Relaxed structures: MgCN2

In MgCN2, every Mg atom was replaced by Ca or Sn. Each began in the structure of MgCN2, and the atoms and the lattice relaxed within its symmetry.

CaCN2 (P63/mmc), relaxed in LDA (VASP):
{"group": "P6_3/mmc", "cell": {"a": 3.591, "c": 9.807}, "sites": [["C", "2c", "1/3", "2/3", 0.25], ["Ca", "2a", 0, 0, 0], ["N", "4f", "1/3", "2/3", 0.1248]]}

SnCN2 (P63/mmc), unstable to distortion according to a learned potential, relaxed in LDA (VASP):
{"group": "P6_3/mmc", "cell": {"a": 3.801, "c": 9.905}, "sites": [["C", "2c", "1/3", "2/3", 0.25], ["N", "4f", "1/3", "2/3", 0.1257], ["Sn", "2a", 0, 0, 0]]}
